Relaxed structures: Pd2Ni2GeSi3

Shear strain was applied to Pd2Ni2GeSi3 between [010] and [100]. The strain is the decrease of the right angle between them, in hundredths of a radian. Indices refer to the conventional cell of the ordered crystal (Pm). Only the atoms relaxed in the strained cells.

Pd2Ni2GeSi3 (Pm), +1.5% shear strain between [010] and [100], relaxed in PBE (VASP):
8
Lattice="0.0409 5.4508 -0.0001 -3.4274 -0.0257 0 0.0002 0.0325 6.0059" pbc="T T T"
Ge 0.027 3.682 0.353
Pd -1.715 0.029 1.133
Pd -1.693 2.702 1.968
Si 0.007 0.986 2.656
Si -1.674 4.476 3.589
Ni 0.015 2.762 4.159
Ni -3.426 0.058 4.797
Si -1.7 1.711 5.369

Pd2Ni2GeSi3 (Pm), +3% shear strain between [010] and [100], relaxed in PBE (VASP):
8
Lattice="0.0819 5.4508 -0.0001 -3.4274 -0.0513 0 0.0005 0.0325 6.0059" pbc="T T T"
Ge 0.054 3.681 0.351
Pd -1.716 0.017 1.133
Pd -1.673 2.69 1.969
Si 0.013 0.985 2.657
Si -1.634 4.465 3.588
Ni 0.03 2.76 4.159
Ni -3.424 0.032 4.797
Si -1.686 1.699 5.369

Pd2Ni2GeSi3 (Pm), +4.5% shear strain between [010] and [100], relaxed in PBE (VASP):
8
Lattice="0.1228 5.4508 -0.0001 -3.4274 -0.077 0 0.0007 0.0325 6.0059" pbc="T T T"
Ge 0.081 3.68 0.35
Pd -1.717 0.005 1.133
Pd -1.653 2.679 1.969
Si 0.019 0.983 2.659
Si -1.593 4.456 3.586
Ni 0.045 2.757 4.158
Ni -3.422 0.005 4.799
Si -1.672 1.687 5.37
